Crystal record: Ti2NbBi (P4/mmm)

This crystal was derived from Ti2TaBi (P4/mmm) by replacing Ta by Nb.

Method
r2SCAN: meta-GGA DFT (our DFT code), gave the structure
HSE06: hybrid DFT (our DFT code), relaxed for itself
PBEsol: plane-wave DFT (our DFT code), relaxed for itself
RPA@r2SCAN: random-phase approximation (VASP), at the r2SCAN geometry

Computing times, on virtual CPUs of a shared AMD EPYC server
Method | k-points | One run
r2SCAN (our DFT code) | 12×12×7 | 35 s on 1 CPU
r2SCAN (VASP) | 12×12×7 | not given
PBEsol (our DFT code) | 12×12×7 | 24 s on 1 CPU
MS-B86bl (VASP) | 12×12×7 | not given
LAK (VASP) | 12×12×7 | not given
HSE06 (our DFT code) | 10×10×6 | 33 s on 4 CPUs
HSE12s (our DFT code) | 10×10×6 | 37 s on 4 CPUs
RPA@r2SCAN (VASP) | n/a | not given
One run is the wall time to compute the 4-atom cell from scratch, at fixed geometry with those k-points, plus any analysis of its bands, orbitals and charges, which differs between methods. The RPA's time for a cell covers about twenty starts of its program, on the primitive cell and several k-meshes, which count as one run.

The RPA's numerical error is about 5 meV per atom in a crystal with a clear gap and 15 in one without, or at times three times that, so it doesn't resolve smaller differences. HSE06 tends to make a metal's bands too wide and its moments too large, so a GGA is often nearer to measurement. The density of states is a broadened average over interpolated bands, and can be 20% or more from the value at the Fermi level itself.

Properties
Property | r2SCAN | HSE06 | PBEsol | RPA@r2SCAN
Formation energy (eV/atom) | −0.176 | −0.193 | −0.185 | −0.199
Volume per atom (Å³) | 18.94 | 18.65 | 18.42 | n/a
Bulk modulus (GPa) | n/a | 133 | 128 | n/a
Density of states at E_F (states/eV per atom) | 0.75 | 0.61 | 0.78 | n/a
Shear modulus (GPa) | n/a | 68 | 64 | n/a
Debye temperature from elasticity (K) | n/a | 348 | 336 | n/a

It has no band gap in r2SCAN, and the states at the Fermi level are mainly Ti d. It has none in HSE06 or HSE12s either. LAK in the program VASP disagrees on the formation energy, giving −0.048 eV/atom. The machine-learned potential PET-OMat-S disagrees on the shear modulus, giving 46 GPa.

Stability
At 0 K, r2SCAN finds no imaginary vibration at the zone centre.

Structure
{"space_group": "P4/mmm (No. 123)", "abc_angstrom": [3.524, 3.524, 6.1], "angles": [90, 90, 90], "sites": [["Ti", "2g", 0, 0, 0.2334], ["Nb", "1c", 0.5, 0.5, 0], ["Bi", "1d", 0.5, 0.5, 0.5]]}